Relaxed structures: Ga5NP2As2

In Ga5NP2As2, every Ga atom was replaced by B, Al or In. Each began in the structure of Ga5NP2As2, and the atoms and the lattice relaxed within its symmetry.

Ga5NP2As2 (R3m), unstable to distortion according to a learned potential, relaxed in r2SCAN:
{"group": "R3m", "cell": {"a": 3.802, "c": 46.488}, "sites": [["As", "3a", 0, 0, 0.1521], ["As", "3a", 0, 0, 0.3455], ["Ga", "3a", 0, 0, 0.2046], ["Ga", "3a", 0, 0, 0.3978], ["Ga", "3a", 0, 0, 0.6057], ["Ga", "3a", 0, 0, 0.799], ["Ga", "3a", 0, 0, 0.9918], ["N", "3a", 0, 0, 0.9499], ["P", "3a", 0, 0, 0.555], ["P", "3a", 0, 0, 0.7486]]}

Ga5NP2As2 (R3m), unstable to distortion according to a learned potential, relaxed in PBEsol:
{"group": "R3m", "cell": {"a": 3.793, "c": 46.465}, "sites": [["As", "3a", 0, 0, 0.1522], ["As", "3a", 0, 0, 0.3455], ["Ga", "3a", 0, 0, 0.2047], ["Ga", "3a", 0, 0, 0.3978], ["Ga", "3a", 0, 0, 0.6058], ["Ga", "3a", 0, 0, 0.799], ["Ga", "3a", 0, 0, 0.9916], ["N", "3a", 0, 0, 0.9497], ["P", "3a", 0, 0, 0.5551], ["P", "3a", 0, 0, 0.7486]]}

B5NP2As2 (R3m), unstable to distortion according to a learned potential, relaxed in r2SCAN:
{"group": "R3m", "cell": {"a": 3.189, "c": 38.753}, "sites": [["As", "3a", 0, 0, 0.6548], ["As", "3a", 0, 0, 0.8486], ["B", "3a", 0, 0, 0.0084], ["B", "3a", 0, 0, 0.2012], ["B", "3a", 0, 0, 0.3952], ["B", "3a", 0, 0, 0.6014], ["B", "3a", 0, 0, 0.795], ["N", "3a", 0, 0, 0.0488], ["P", "3a", 0, 0, 0.2514], ["P", "3a", 0, 0, 0.4452]]}

B5NP2As2 (R3m), unstable to distortion according to a learned potential, relaxed in PBEsol:
{"group": "R3m", "cell": {"a": 3.175, "c": 38.661}, "sites": [["As", "3a", 0, 0, 0.6548], ["As", "3a", 0, 0, 0.8485], ["B", "3a", 0, 0, 0.0086], ["B", "3a", 0, 0, 0.2013], ["B", "3a", 0, 0, 0.395], ["B", "3a", 0, 0, 0.6015], ["B", "3a", 0, 0, 0.795], ["N", "3a", 0, 0, 0.0489], ["P", "3a", 0, 0, 0.2514], ["P", "3a", 0, 0, 0.4451]]}

In5NP2As2 (R3m), relaxed in r2SCAN:
{"group": "R3m", "cell": {"a": 4.111, "c": 50.557}, "sites": [["As", "3a", 0, 0, 0.1524], ["As", "3a", 0, 0, 0.3458], ["In", "3a", 0, 0, 0.2044], ["In", "3a", 0, 0, 0.3976], ["In", "3a", 0, 0, 0.6057], ["In", "3a", 0, 0, 0.799], ["In", "3a", 0, 0, 0.9921], ["N", "3a", 0, 0, 0.9492], ["P", "3a", 0, 0, 0.5551], ["P", "3a", 0, 0, 0.7487]]}

In5NP2As2 (R3m), relaxed in PBEsol:
{"group": "R3m", "cell": {"a": 4.09, "c": 50.443}, "sites": [["As", "3a", 0, 0, 0.6541], ["As", "3a", 0, 0, 0.8475], ["In", "3a", 0, 0, 0.0082], ["In", "3a", 0, 0, 0.201], ["In", "3a", 0, 0, 0.3942], ["In", "3a", 0, 0, 0.6023], ["In", "3a", 0, 0, 0.7955], ["N", "3a", 0, 0, 0.0509], ["P", "3a", 0, 0, 0.2513], ["P", "3a", 0, 0, 0.4449]]}

Al5NP2As2 (R3m), held on the lattice of Ga5NP2As2, relaxed in r2SCAN:
{"group": "R3m", "cell": {"a": 3.802, "c": 46.488}, "sites": [["Al", "3a", 0, 0, 0.0093], ["Al", "3a", 0, 0, 0.2009], ["Al", "3a", 0, 0, 0.3935], ["Al", "3a", 0, 0, 0.6029], ["Al", "3a", 0, 0, 0.795], ["As", "3a", 0, 0, 0.6554], ["As", "3a", 0, 0, 0.8475], ["N", "3a", 0, 0, 0.0498], ["P", "3a", 0, 0, 0.2518], ["P", "3a", 0, 0, 0.444]]}

Al5NP2As2 (R3m), held on the lattice of Ga5NP2As2, relaxed in PBEsol:
{"group": "R3m", "cell": {"a": 3.793, "c": 46.465}, "sites": [["Al", "3a", 0, 0, 0.2052], ["Al", "3a", 0, 0, 0.3971], ["Al", "3a", 0, 0, 0.6067], ["Al", "3a", 0, 0, 0.7991], ["Al", "3a", 0, 0, 0.9904], ["As", "3a", 0, 0, 0.1526], ["As", "3a", 0, 0, 0.3446], ["N", "3a", 0, 0, 0.9499], ["P", "3a", 0, 0, 0.5561], ["P", "3a", 0, 0, 0.7482]]}
